Relaxed structures: Au3Cu

In Au3Cu, one Au atom in 24 (site 2 of 2) was replaced by Ni, Ag or Hg. All runs used one cell of 32 atoms, in which the atoms and the lattice relaxed.

Ni substituting for Au (site 2 of 2) in Au3Cu (Pmmn), 1 in 24, relaxed in r2SCAN:
32
Lattice="-4.6478 -5.6443 -5.0091 4.6478 5.5019 -4.8458 4.6478 -5.6443 -5.0091" pbc="T T T"
Au 4.716 -4.421 -13.118
Au 2.324 -7.099 -11.585
Au 2.324 -4.287 -11.587
Au 4.728 -3.041 -10.663
Au 2.324 -5.698 -9.18
Cu 2.324 -8.483 -9.114
Cu 2.324 -2.89 -9.099
Cu 6.972 -2.86 -9.101
Au 2.324 -0.082 -9.073
Au 6.972 -0.072 -9.107
Au -0.037 -7.108 -8.324
Au -0.003 -1.559 -8.273
Au 4.651 -1.559 -8.273
Au 0.012 -4.348 -8.221
Au 4.635 -4.348 -8.221
Au 4.58 1.223 -8.109
Au 2.324 -7.111 -6.682
Au -2.324 -4.231 -6.652
Au 2.324 -4.22 -6.656
Au -2.324 -7.026 -6.642
Au 2.324 -1.374 -6.59
Ni 2.324 1.353 -6.624
Cu 0.006 -5.709 -5.817
Au 0.01 -2.899 -5.702
Au 4.637 -2.899 -5.702
Cu 0.028 -0.119 -5.747
Cu 4.62 -0.119 -5.747
Au 4.568 2.603 -5.654
Au 2.324 0.098 -4.277
Cu 2.324 -2.774 -4.165
Au 0.037 -1.464 -3.315
Cu -0.006 -0.065 -0.808

Ni substituting for Au (site 2 of 2) in Au3Cu (Pmmn), 1 in 24, relaxed in PBEsol:
32
Lattice="-4.6102 -5.5891 -4.9214 4.6102 5.4892 -4.8072 4.6102 -5.5891 -4.9214" pbc="T T T"
Au 4.668 -4.326 -12.952
Au 2.305 -7.021 -11.411
Au 2.305 -4.227 -11.41
Au 4.679 -2.959 -10.526
Au 2.305 -5.631 -9.026
Cu 2.305 -2.839 -8.962
Cu 6.915 -2.827 -8.973
Au 6.915 -0.049 -8.98
Au 2.305 -0.049 -8.941
Au -0.031 -7.018 -8.185
Au -0.003 -1.5 -8.153
Au 4.613 -1.5 -8.153
Au 0.01 -4.274 -8.114
Au 4.6 -4.274 -8.114
Au 4.552 1.263 -8.031
Au 2.305 -7.046 -6.564
Au -2.305 -6.968 -6.53
Au -2.305 -4.19 -6.54
Au 2.305 -4.18 -6.544
Au 2.305 -1.363 -6.499
Ni 2.305 1.358 -6.527
Cu 0.005 -5.635 -5.721
Cu 0.028 -0.079 -5.68
Cu 4.582 -0.079 -5.68
Au 0.009 -2.847 -5.632
Au 4.601 -2.847 -5.632
Au 4.542 2.631 -5.605
Au 2.305 0.084 -4.196
Cu 2.305 -2.759 -4.09
Cu -2.305 -2.811 -4.045
Au 0.031 -1.429 -3.263
Cu -0.005 -0.046 -0.8

Ag substituting for Au (site 2 of 2) in Au3Cu (Pmmn), 1 in 24, relaxed in r2SCAN:
32
Lattice="-4.6784 -5.6029 -4.9257 4.6784 5.6091 -4.9327 4.6784 -5.6029 -4.9257" pbc="T T T"
Au 4.685 -4.203 -13.136
Au 2.339 -7.004 -11.499
Au 2.339 -4.185 -11.497
Au 4.693 -2.802 -10.618
Cu 2.339 -8.391 -9.061
Au 2.339 -5.597 -9.089
Au 2.339 0.013 -9.095
Au 7.018 0.009 -9.098
Cu 2.339 -2.799 -9.032
Cu 7.018 -2.779 -9.025
Au 0.002 -7 -8.206
Au -0.005 -4.207 -8.219
Au 4.683 -4.207 -8.219
Au 0.007 -1.384 -8.211
Au 4.671 -1.384 -8.211
Au 4.671 1.4 -8.21
Au -2.339 -7.014 -6.569
Au 2.339 -7.02 -6.566
Au -2.339 -4.197 -6.572
Au 2.339 -4.195 -6.572
Au 2.339 -1.397 -6.568
Ag 2.339 1.411 -6.586
Cu 0 -5.604 -5.744
Au 0.003 -2.807 -5.69
Au 4.676 -2.807 -5.69
Cu -0.01 -0.013 -5.737
Cu 4.689 -0.013 -5.737
Au 4.664 2.801 -5.693
Au 2.339 0.015 -4.18
Cu 2.339 -2.792 -4.116
Au -0.002 -1.397 -3.28
Cu 0 -0.001 -0.819

Ag substituting for Au (site 2 of 2) in Au3Cu (Pmmn), 1 in 24, relaxed in PBEsol:
32
Lattice="-4.6296 -5.5656 -4.8809 4.6296 5.5623 -4.8772 4.6296 -5.5656 -4.8809" pbc="T T T"
Au 4.637 -4.185 -13.008
Au 2.315 -6.963 -11.386
Au 2.315 -4.165 -11.384
Au 4.641 -2.791 -10.521
Cu 2.315 -8.339 -8.966
Au 2.315 -5.564 -8.995
Au 2.315 0.004 -8.993
Au 6.944 0.001 -8.997
Cu 2.315 -2.784 -8.942
Cu 6.944 -2.77 -8.937
Au 0.001 -6.955 -8.133
Au -0.003 -4.184 -8.139
Au 4.633 -4.184 -8.139
Au 0.005 -1.384 -8.133
Au 4.624 -1.384 -8.133
Au 4.623 1.381 -8.127
Au -2.315 -6.966 -6.505
Au 2.315 -6.972 -6.504
Au -2.315 -4.17 -6.508
Au 2.315 -4.168 -6.507
Au 2.315 -1.392 -6.501
Ag 2.315 1.395 -6.512
Cu 0 -5.568 -5.693
Cu -0.007 -0.015 -5.685
Cu 4.636 -0.015 -5.685
Au 0.002 -2.79 -5.643
Au 4.627 -2.79 -5.643
Au 4.618 2.774 -5.64
Cu 2.315 -2.776 -4.072
Au 2.315 0.009 -4.127
Au -0.001 -1.39 -3.252
Cu 0 -0.003 -0.812

Hg substituting for Au (site 2 of 2) in Au3Cu (Pmmn), 1 in 24, relaxed in r2SCAN:
32
Lattice="-4.6876 -5.6412 -4.8998 4.6876 5.6635 -4.9252 4.6876 -5.6412 -4.8998" pbc="T T T"
Au 4.675 -4.211 -13.108
Au 2.344 -7.045 -11.439
Au 2.344 -4.206 -11.442
Cu 4.647 -5.654 -10.614
Au 4.674 -2.781 -10.577
Au 2.344 0.014 -9.081
Au 7.031 0.014 -9.055
Cu 2.344 -8.438 -9.035
Au 2.344 -5.624 -9.035
Cu 2.344 -2.812 -8.991
Cu 7.031 -2.778 -8.951
Au 0.007 -7.04 -8.173
Au -0.004 -4.224 -8.197
Au 4.692 -4.224 -8.197
Au 0.005 -1.373 -8.177
Au 4.683 -1.373 -8.177
Au 4.7 1.43 -8.208
Au -2.344 -7.066 -6.547
Au 2.344 -7.054 -6.525
Au -2.344 -4.22 -6.544
Au 2.344 -4.227 -6.528
Au 2.344 -1.433 -6.545
Hg 2.344 1.427 -6.546
Cu -0.001 -5.632 -5.724
Cu 4.689 -5.632 -5.724
Au 0 -2.82 -5.679
Au 4.688 -2.82 -5.679
Cu 4.728 -0.013 -5.714
Au 4.701 2.86 -5.677
Cu 2.344 -2.822 -4.089
Au 2.344 -0.01 -4.145
Au -0.007 -1.398 -3.273

Hg substituting for Au (site 2 of 2) in Au3Cu (Pmmn), 1 in 24, relaxed in PBEsol:
32
Lattice="-4.6416 -5.5862 -4.8594 4.6416 5.6075 -4.8838 4.6416 -5.5862 -4.8594" pbc="T T T"
Au 4.631 -4.169 -12.999
Au 2.321 -6.978 -11.345
Au 2.321 -4.168 -11.348
Cu 4.609 -5.594 -10.53
Au 4.629 -2.757 -10.496
Cu 2.321 -8.36 -8.951
Au 2.321 -5.571 -8.957
Au 2.321 0.011 -8.996
Au 6.962 0.014 -8.974
Cu 2.321 -2.786 -8.918
Cu 6.962 -2.757 -8.884
Au 0.006 -6.971 -8.106
Au -0.003 -4.182 -8.127
Au 4.644 -4.182 -8.127
Au 0.003 -1.361 -8.112
Au 4.638 -1.361 -8.112
Au 4.652 1.417 -8.14
Au -2.321 -6.997 -6.49
Au 2.321 -6.984 -6.472
Au -2.321 -4.181 -6.486
Au 2.321 -4.185 -6.475
Au 2.321 -1.416 -6.489
Hg 2.321 1.412 -6.489
Cu -0.001 -5.577 -5.677
Cu 4.642 -5.577 -5.677
Cu 4.675 -0.008 -5.671
Au 0 -2.791 -5.637
Au 4.642 -2.79 -5.637
Au 4.654 2.829 -5.637
Cu 2.321 -2.795 -4.054
Au 2.321 -0.008 -4.101
Au -0.006 -1.385 -3.247
